Computed properties of Pd3AuSn2Sb6 (R-3)

The starting structure is a calculated one, made by putting other elements into a structure from the Materials Project or the Crystallography Open Database and relaxing it with the learned potential PET-OMat.

Method
Our DFT code relaxed the cell in r2SCAN, with our DFT code's soft PAW datasets, plane waves to 500 eV, Gaussian smearing of 0.1 eV. That geometry also served for the hybrid HSE06 (our DFT code). A copy was also relaxed with PBEsol (our DFT code) and the machine-learned potential PET-OMAD-S.

Computing times, on virtual CPUs of a shared AMD EPYC server
Method | k-points | One run
r2SCAN (our DFT code) | 5×5×5 | 84 s on 1 CPU
r2SCAN (VASP) | 5×5×5 | not given
PBEsol (our DFT code) | 5×5×5 | 57 s on 1 CPU
r2SCAN+SOC (our DFT code) | 5×5×5 | 89 s on 4 CPUs
HSE06 (our DFT code) | 5×5×5 | 91 s on 8 CPUs
PET-OMAD-S | n/a | under 1 s on 1 CPU
One run is the wall time to compute the 12-atom cell from scratch, at fixed geometry with those k-points, plus any analysis of its bands, orbitals and charges, which differs between methods.

HSE06 tends to make a metal's bands too wide and its moments too large, so a GGA is often nearer to measurement. The density of states is a broadened average over interpolated bands, and can be 20% or more from the value at the Fermi level itself.

Properties
Property | r2SCAN | HSE06 | PBEsol | PET-OMAD-S
Formation energy (eV/atom) | −0.242 | n/a | −0.285 | −0.294
Volume per atom (Å³) | 23.73 | n/a | 23.11 | 23.07
Bulk modulus (GPa) | n/a | n/a | 93 | 87
Density of states within 0.4 eV of E_F (states/eV per atom) | 0.43 | 0.38 | 0.45 | n/a
Highest phonon at Γ (cm⁻¹) | n/a | n/a | 194 | 195

It has no band gap in r2SCAN. It has none in HSE06 either.

Stability
At 0 K, PBEsol finds no imaginary vibration at the zone centre.

Structure
data_Pd3AuSn2Sb6
_symmetry_space_group_name_H-M 'R-3'
_symmetry_Int_Tables_number 148
_cell_length_a 9.303
_cell_length_b 9.303
_cell_length_c 11.397
_cell_angle_alpha 90
_cell_angle_beta 90
_cell_angle_gamma 120
loop_
_atom_site_label
_atom_site_fract_x
_atom_site_fract_y
_atom_site_fract_z
Pd1 0 0.5 0.5
Sn1 0 0 0.1267
Sb1 0.0794 0.4105 0.0378
Au1 0 0 0.5